Relaxed structures: Mo2V2S5Se3

A uniaxial stress strained Mo2V2S5Se3 along [1-100]. Positive strain is tensile. The atoms and the rest of the lattice relaxed, so that the only stress is the imposed one.

Mo2V2S5Se3 (P3m1), -1.6% uniaxial strain along [1-100], spin-polarized, relaxed in PBE+D3(BJ) (VASP):
{"group": "Cm", "cell": {"a": 5.443, "b": 3.207, "c": 24.301, "beta": 90.01}, "sites": [["Mo", "2a", 0.1667, 0.5, 0.8758], ["Mo", "2a", 0.1672, 0.5, 0.3701], ["S", "2a", 0.0012, 0, 0.8118], ["S", "2a", 0.0013, 0, 0.9398], ["S", "2a", 0.002, 0, 0.3067], ["S", "2a", 0.1647, 0.5, 0.694], ["S", "2a", 0.1648, 0.5, 0.0575], ["Se", "2a", 0.002, 0, 0.4412], ["Se", "2a", 0.165, 0.5, 0.5666], ["Se", "2a", 0.1653, 0.5, 0.1849], ["V", "2a", 0.0001, 0, 0.1163], ["V", "2a", 0.4998, 0.5, 0.6353]]}

Mo2V2S5Se3 (P3m1), -0.8% uniaxial strain along [1-100], spin-polarized, relaxed in PBE+D3(BJ) (VASP):
{"group": "Cm", "cell": {"a": 5.487, "b": 3.2, "c": 24.274, "beta": 90.0}, "sites": [["Mo", "2a", 0.1667, 0.5, 0.8758], ["Mo", "2a", 0.167, 0.5, 0.37], ["S", "2a", 0.0006, 0, 0.8119], ["S", "2a", 0.0006, 0, 0.9398], ["S", "2a", 0.001, 0, 0.3068], ["S", "2a", 0.1657, 0.5, 0.6939], ["S", "2a", 0.1657, 0.5, 0.0576], ["Se", "2a", 0.001, 0, 0.4411], ["Se", "2a", 0.1658, 0.5, 0.5666], ["Se", "2a", 0.166, 0.5, 0.185], ["V", "2a", 0, 0, 0.1163], ["V", "2a", 0.4999, 0.5, 0.6352]]}

Mo2V2S5Se3 (P3m1), +0.8% uniaxial strain along [1-100], spin-polarized, relaxed in PBE+D3(BJ) (VASP):
{"group": "Cm", "cell": {"a": 5.576, "b": 3.188, "c": 24.218, "beta": 90.0}, "sites": [["Mo", "2a", 0.3334, 0, 0.8759], ["Mo", "2a", 0.3336, 0, 0.37], ["S", "2a", 0.0006, 0, 0.8121], ["S", "2a", 0.0006, 0, 0.9397], ["S", "2a", 0.0009, 0, 0.3069], ["S", "2a", 0.3324, 0, 0.6936], ["S", "2a", 0.3325, 0, 0.0578], ["Se", "2a", 0.0009, 0, 0.4409], ["Se", "2a", 0.3326, 0, 0.5666], ["Se", "2a", 0.3327, 0, 0.185], ["V", "2a", 0, 0, 0.1164], ["V", "2a", 0.4999, 0.5, 0.6351]]}

Mo2V2S5Se3 (P3m1), +1.6% uniaxial strain along [1-100], spin-polarized, relaxed in PBE+D3(BJ) (VASP):
{"group": "Cm", "cell": {"a": 5.62, "b": 3.182, "c": 24.19, "beta": 90.0}, "sites": [["Mo", "2a", 0.3334, 0, 0.8759], ["Mo", "2a", 0.3339, 0, 0.37], ["S", "2a", 0.0012, 0, 0.8121], ["S", "2a", 0.0012, 0, 0.9396], ["S", "2a", 0.0018, 0, 0.307], ["S", "2a", 0.3315, 0, 0.6935], ["S", "2a", 0.3316, 0, 0.0579], ["Se", "2a", 0.0017, 0, 0.4409], ["Se", "2a", 0.3318, 0, 0.5665], ["Se", "2a", 0.3321, 0, 0.185], ["V", "2a", 0, 0, 0.1165], ["V", "2a", 0.4998, 0.5, 0.635]]}

Mo2V2S5Se3 (P3m1), +1.6% uniaxial strain along [1-100], other dimensions held, spin-polarized, relaxed in PBE+D3(BJ) (VASP):
{"group": "Cm", "cell": {"a": 5.62, "b": 3.194, "c": 24.245, "beta": 90.0}, "sites": [["Mo", "2a", 0.3333, 0, 0.1241], ["Mo", "2a", 0.3337, 0, 0.63], ["S", "2a", 0.0009, 0, 0.0606], ["S", "2a", 0.0009, 0, 0.1877], ["S", "2a", 0.0014, 0, 0.6928], ["S", "2a", 0.3319, 0, 0.3066], ["S", "2a", 0.332, 0, 0.9419], ["Se", "2a", 0.0014, 0, 0.5594], ["Se", "2a", 0.3322, 0, 0.4333], ["Se", "2a", 0.3324, 0, 0.8152], ["V", "2a", 0.0001, 0, 0.8835], ["V", "2a", 0.4998, 0.5, 0.365]]}
